Monoclinic Cs2LiGaH4F2 from first principles

This crystal was modelled from Cs2LiGaF6 (P-3m1) by replacing 66.7% of the F by H in an ordered pattern.

Method
Structure relaxed by PBEsol in our DFT code. Also run on that structure: G0W0@PBEsol (VASP). Relaxed separately: the machine-learned potential PET-MAD-S 1.6 and r2SCAN (our DFT code).

Computing times, on virtual CPUs of a shared Intel Xeon (Granite Rapids) server
Method | k-points | One run
PBEsol (our DFT code) | 5×5×5 | 38 s on 1 CPU
r2SCAN (our DFT code) | 5×5×5 | 36 s on 1 CPU
HSE06+D3(BJ) (VASP) | 3×3×3 | not given
G0W0@PBEsol (VASP) | 2×2×2 | not given
PET-MAD-S 1.6 | n/a | under 1 s on 1 CPU
One run is the wall time to compute the 10-atom cell from scratch, at fixed geometry with those k-points, plus any analysis of its bands, orbitals and charges, which differs between methods.

The G0W0@PBEsol k-mesh misses a band edge, which was reached by a step of 0.28 eV along the PBEsol bands. In PBEsol, the conduction edge lies off the points of symmetry and was only roughly located, which at times puts the electron mass 10% or more off.

Structure
The crystal is monoclinic, C2/m (No. 12), with a = 10.617 Å, b = 6.020 Å, c = 4.957 Å, β = 90.9°. Its sites are Li 2c (0, 0, 1/2); F 4i (0.1488, 0, 0.731); H 8j (0.0657, 0.201, 0.205); Ga 2a (0, 0, 0); Cs 4i (0.3287, 0, 0.251).

Properties
Property | PBEsol | G0W0@PBEsol | PET-MAD-S 1.6 | r2SCAN
Band gap (eV) | 2.33 | 4.69 | n/a | 2.98
Formation energy (eV/atom) | −1.116 | n/a | −1.199 | −1.217
Volume per atom (Å³) | 15.84 | n/a | 16.72 | 16.39
Mean static permittivity | 9.1 | n/a | n/a | 8.2
Bulk modulus (GPa) | 23 | n/a | 21 | 23
Harmonic-mean electron mass (m_e) | 0.591 | n/a | n/a | 0.610
Mean electronic permittivity | 3.20 | n/a | n/a | 2.88
Shear modulus (GPa) | 13 | n/a | 12 | 13

In PBEsol the gap is indirect; the valence edge is mainly H s.

Stability
At 0 K, PBEsol finds no imaginary vibration at the zone centre. Its PBEsol energy of mixing from Cs2LiGaF6 and Cs2LiGaH6 in the P-3m1 structure is −7 meV/atom.